Crystal record: Cu4Cl3Br (P3m1)

The starting structure is that of CuCl (P6_3mc), with 1/4 of the Cl replaced by Br in one ordered arrangement.

Method
PBEsol: plane-wave DFT (Quantum ESPRESSO), gave the structure
PBE0: hybrid DFT (PySCF), at the PBEsol geometry
PBE+SOC: plane-wave DFT (GPAW), at the PBEsol geometry

Computing times, on virtual CPUs of a shared server
Method | k-points | One run
PBEsol (Quantum ESPRESSO) | 8×8×2 | not given
PBE+SOC (GPAW) | 8×8×2 | 1.8 min on 2 CPUs
r2SCAN+D3(BJ) (GPAW) | 8×8×2 | 5.2 min on 2 CPUs
PBE0 (PySCF) | 5×5×1 | not given
One run is the wall time to compute the 8-atom cell from scratch, at fixed geometry with those k-points, plus any analysis of its bands, orbitals and charges, which differs between methods.

The formation energy's elemental references include the Br2 molecule.

Structure
The crystal is trigonal, P3m1 (No. 156), with a = 3.769 Å, c = 12.521 Å. Its sites are Cl 1a (0, 0, 0.0066), 1b (1/3, 2/3, 0.2492), 1a (0, 0, 0.4925); Cu 1b (1/3, 2/3, 0.5527), 1a (0, 0, 0.8275), 1b (1/3, 2/3, 0.0664), 1a (0, 0, 0.3099); Br 1b (1/3, 2/3, 0.7453).

Properties
Property | Method and value
Band gap (eV) | PBEsol gives 0.52, PBE0 gives 2.29, PBE+SOC gives 0.63
Formation energy (eV/atom) | PBEsol gives −0.382
Volume per atom (Å³) | PBEsol gives 19.25
Harmonic-mean electron mass (m_e) | PBE+SOC gives 0.209
Harmonic-mean hole mass (m_e) | PBE+SOC gives 0.76

In PBEsol the gap is direct; the valence edge is mainly Cu d. The tight-binding model GFN1-xTB disagrees on the harmonic-mean hole mass, giving 3.29 m_e. The machine-learned potential PET-MAD-S 1.6 disagrees on the formation energy, giving −0.518 eV/atom.

Stability
At 0 K, the machine-learned potential PET-MAD-S 1.6 finds no imaginary vibration in a supercell of 32 atoms.